Crystal record: Cs3MoO3F3 (R3)

The starting structure is a calculated one from the Alexandria database (agm002228513).

HSE06: hybrid DFT (VASP), gave the structure
r2SCAN: meta-GGA DFT (VASP), relaxed for itself
PET-MAD-S 1.6+D3(BJ): machine-learned potential, relaxed for itself

Computing times, on virtual CPUs of a shared Intel Xeon server
Method | k-points | One run
HSE06 (VASP) | 3×3×3 | not given
r2SCAN (VASP) | 5×5×5 | not given
SCAN (GPAW) | 5×5×5 | 7.7 min on 6 CPUs
TM (VASP) | 5×5×5 | not given
HSEsol (VASP) | 3×3×3 | not given
PET-MAD-S 1.6+D3(BJ) | n/a | under 1 s on 1 CPU
One run is the wall time to compute the 10-atom cell from scratch, at fixed geometry with those k-points, plus any analysis of its bands, orbitals and charges, which differs between methods. Semilocal runs correct the energies, forces and stresses of HSE06 (VASP) for a coarse k-mesh, and a single run's time leaves them out.

The HSE06 k-mesh is coarse, which can put its gap about 0.05 eV off.

The crystal is trigonal (R3). Its primitive cell in JSON:
{"lattice_angstrom": [[3.3902, 1.9574, 5.5186], [-3.3902, 1.9574, 5.5186], [0.0, -3.9147, 5.5186]], "species": ["O", "O", "O", "F", "F", "F", "Mo", "Cs", "Cs", "Cs"], "fractional": [[0.5389, 0.8805, 0.9817], [0.9817, 0.5389, 0.8805], [0.8805, 0.9817, 0.5389], [0.4856, 0.9162, 0.5948], [0.5948, 0.4856, 0.9162], [0.9162, 0.5948, 0.4856], [0.7544, 0.7544, 0.7544], [0.0011, 0.0011, 0.0011], [0.2451, 0.2451, 0.2451], [0.5037, 0.5037, 0.5037]]}

Band gap (eV): HSE06 gives 5.67, r2SCAN gives 4.42
Formation energy (eV/atom): HSE06 gives −2.513, r2SCAN gives −2.691
Volume per atom (Å³): HSE06 gives 21.97, r2SCAN gives 21.58, PET-MAD-S 1.6+D3(BJ) gives 21.25
Bulk modulus (GPa): PET-MAD-S 1.6+D3(BJ) gives 34
Harmonic-mean electron mass (m_e): HSE06 gives 2.713, r2SCAN gives 3.293

In HSE06 the gap is direct.

At 0 K, PET-MAD-S 1.6+D3(BJ) finds it unstable, with imaginary vibration in a supercell of 80 atoms (down to 28i cm⁻¹).